Relaxed structures: LiPdGaCl6

In LiPdGaCl6, every Pd atom was replaced by Ni or Pt. Each began in the structure of LiPdGaCl6, and the atoms and the lattice relaxed within its symmetry.

LiNiGaCl6 (P-31c), spin-polarized, not the ground state, relaxed in PBEsol (VASP):
{"group": "P-31c", "cell": {"a": 5.979, "c": 10.801}, "sites": [["Cl", "12i", 0.0113, 0.3386, 0.3773], ["Ga", "2c", "1/3", "2/3", 0.25], ["Li", "2d", "1/3", "2/3", 0.75], ["Ni", "2b", 0, 0, 0]]}

LiPtGaCl6 (P-31c), unstable to distortion according to a learned potential, relaxed in PBEsol (VASP):
{"group": "P-31c", "cell": {"a": 6.099, "c": 10.998}, "sites": [["Cl", "12i", 0.0123, 0.3416, 0.3741], ["Ga", "2c", "1/3", "2/3", 0.25], ["Li", "2d", "1/3", "2/3", 0.75], ["Pt", "2b", 0, 0, 0]]}

LiNiGaCl6 (P-31c), held on the lattice of LiPdGaCl6, spin-polarized, relaxed in r2SCAN (VASP):
{"group": "P-31c", "cell": {"a": 6.134, "c": 11.074}, "sites": [["Cl", "12i", 0.017, 0.3426, 0.3748], ["Ga", "2c", "1/3", "2/3", 0.25], ["Li", "2d", "1/3", "2/3", 0.75], ["Ni", "2b", 0, 0, 0]]}

LiNiGaCl6 (P-31c), held on the lattice of LiPdGaCl6, spin-polarized, relaxed in PBEsol (VASP):
{"group": "P-31c", "cell": {"a": 6.088, "c": 10.941}, "sites": [["Cl", "12i", 0.0162, 0.3396, 0.3768], ["Ga", "2c", "1/3", "2/3", 0.25], ["Li", "2d", "1/3", "2/3", 0.75], ["Ni", "2b", 0, 0, 0]]}
